Crystal record: Na2SrMgBi2 (P-4m2)

Na2SrMgBi2 was modelled from Cs2SrMgBi2 (P-4m2) by replacing Cs by Na.

Our DFT code relaxed the cell in HSE06, with our DFT code's soft PAW datasets, plane waves to 420 eV, Gaussian smearing of 0.02 eV. A copy was also relaxed with r2SCAN (our DFT code) and the machine-learned potential MACE-MPA-0.

Computing times, on virtual CPUs of a shared AMD EPYC server
Method | k-points | One run
HSE06 (our DFT code) | 6×6×3 | 82 s on 2 CPUs
r2SCAN (our DFT code) | 6×6×3 | 37 s on 1 CPU
MS-B86bl (VASP) | 6×6×3 | not given
mBJ (VASP) | 6×6×3 | not given
PBE0 (our DFT code) | 3×3×2 | 39 s on 1 CPU
MACE-MPA-0 | n/a | under 1 s on 1 CPU
One run is the wall time to compute the 6-atom cell from scratch, at fixed geometry with those k-points, plus any analysis of its bands, orbitals and charges, which differs between methods. Semilocal runs correct the energies, forces and stresses of PBE0 (our DFT code) for a coarse k-mesh, and a single run's time leaves them out.

Spin-orbit coupling is left out of the properties listed below, though the crystal holds Bi.

{"space_group": "P-4m2 (No. 115)", "abc_angstrom": [5.075, 5.075, 8.101], "angles": [90, 90, 90], "sites": [["Mg", "1b", 0.5, 0.5, 0], ["Sr", "1a", 0, 0, 0], ["Na", "2g", 0, 0.5, 0.3681], ["Bi", "2g", 0.5, 0, 0.2384]]}

At 0 K, HSE06 finds a vibration that is very soft or unstable, though PBEsol in our DFT code finds no imaginary vibration at the zone centre.

Band gap (eV): HSE06 gives 0.51, r2SCAN gives 0.48
Formation energy (eV/atom): HSE06 gives −0.533, r2SCAN gives −0.571, MACE-MPA-0 gives −0.431
Volume per atom (Å³): HSE06 gives 34.77, r2SCAN gives 34.85, MACE-MPA-0 gives 34.37
Bulk modulus (GPa): MACE-MPA-0 gives 20
Harmonic-mean electron mass (m_e): r2SCAN gives 0.082
Shear modulus (GPa): MACE-MPA-0 gives 10

In HSE06 the gap is indirect. PBE0 typically makes a semiconductor's gap 0.5 eV too wide. The hybrid PBE0 in our DFT code disagrees on the band gap, giving 1.13 eV. All-electron LDA (VWN) in the program FLEUR disagrees on the band gap, giving 0.00 eV.